Relaxed structures: CdZnSeTe

In CdZnSeTe, every Cd atom was replaced by Be, Hg or Pb. Each began in the structure of CdZnSeTe, and the atoms and the lattice relaxed within its symmetry.

CdZnSeTe (Pmm2), relaxed in PBE+D3(BJ):
{"group": "Pmm2", "cell": {"a": 4.391, "b": 4.436, "c": 5.238}, "sites": [["Cd", "1a", 0, 0, 0.0161], ["Se", "1b", 0, 0.5, 0.2944], ["Te", "1c", 0.5, 0, 0.6834], ["Zn", "1d", 0.5, 0.5, 0.0061]]}

BeZnSeTe (Pmm2), relaxed in PBE+D3(BJ):
{"group": "Pmm2", "cell": {"a": 3.929, "b": 3.956, "c": 5.724}, "sites": [["Be", "1a", 0, 0, 0.9914], ["Se", "1c", 0.5, 0, 0.742], ["Te", "1b", 0, 0.5, 0.2787], ["Zn", "1d", 0.5, 0.5, 0.9879]]}

HgZnSeTe (Pmm2), unstable to distortion according to a learned potential, relaxed in PBE+D3(BJ):
{"group": "Pmm2", "cell": {"a": 4.399, "b": 4.417, "c": 5.23}, "sites": [["Hg", "1a", 0, 0, 0.0096], ["Se", "1b", 0, 0.5, 0.3045], ["Te", "1c", 0.5, 0, 0.6756], ["Zn", "1d", 0.5, 0.5, 0.0103]]}

PbZnSeTe (Pmm2), held on the lattice of CdZnSeTe, relaxed in PBE+D3(BJ):
{"group": "Pmm2", "cell": {"a": 4.394, "b": 4.44, "c": 5.229}, "sites": [["Pb", "1a", 0, 0, 0.0214], ["Se", "1b", 0, 0.5, 0.3411], ["Te", "1c", 0.5, 0, 0.6348], ["Zn", "1d", 0.5, 0.5, 0.0026]]}
